Crystal record: SrZrSe3 (P63/mmc)

This crystal was derived from BaZrS3 (P63/mmc; itself made from BaTiS3 by substitution) by replacing S by Se, then replacing Ba by Sr.

Method
VASP relaxed the cell in r2SCAN, with PBE PAW potentials (Se, Sr_sv, Zr_sv), a 520 eV cutoff, Gaussian smearing of 0.1 eV. That geometry also served for PBE (Quantum ESPRESSO). A copy was also relaxed with PBEsol (GPAW) and the machine-learned potential PET-OMAD-S.

Computing times, on virtual CPUs of a shared server
Method | k-points | One run
r2SCAN (VASP) | 5×5×5 | not given
r2SCAN (GPAW) | 5×5×5 | 2.7 min on 8 CPUs
PBEsol (GPAW) | 5×5×5 | 2.1 min on 2 CPUs
SCAN (VASP) | 5×5×5 | not given
PET-OMAD-S | n/a | under 1 s on 1 CPU
One run is the wall time to compute the 10-atom cell from scratch, at fixed geometry with those k-points, plus any analysis of its bands, orbitals and charges, which differs between methods.

A machine-learned potential finds that this structure, once disturbed, distorts and gains at least 103 meV per atom. The density of states is a broadened average over interpolated bands, and can be 20% or more from the value at the Fermi level itself. The orbitals' densities at the program's own Fermi level add up to more than the r2SCAN density of states. Two such values in three are over 10% too low, and some by half.

Properties
Property | r2SCAN | PBEsol | PET-OMAD-S | PBE
Formation energy (eV/atom) | −1.714 | −1.486 | −1.482 | n/a
Volume per atom (Å³) | 27.94 | 26.20 | 26.32 | n/a
Density of states at E_F (states/eV per atom) | 0.09 | 0.28 | n/a | 0.20

It has no band gap in r2SCAN, and the states at the Fermi level are mainly Se p and Zr d.

Stability
At 0 K, PET-OMAD-S finds it unstable against strain.

Structure
data_SrZrSe3
_symmetry_space_group_name_H-M 'P63/mmc'
_symmetry_Int_Tables_number 194
_cell_length_a 7.095
_cell_length_b 7.095
_cell_length_c 6.41
_cell_angle_alpha 90
_cell_angle_beta 90
_cell_angle_gamma 120
loop_
_atom_site_label
_atom_site_fract_x
_atom_site_fract_y
_atom_site_fract_z
Se1 0.1744 0.3488 0.25
Zr1 0 0 0
Sr1 0.6667 0.3333 0.25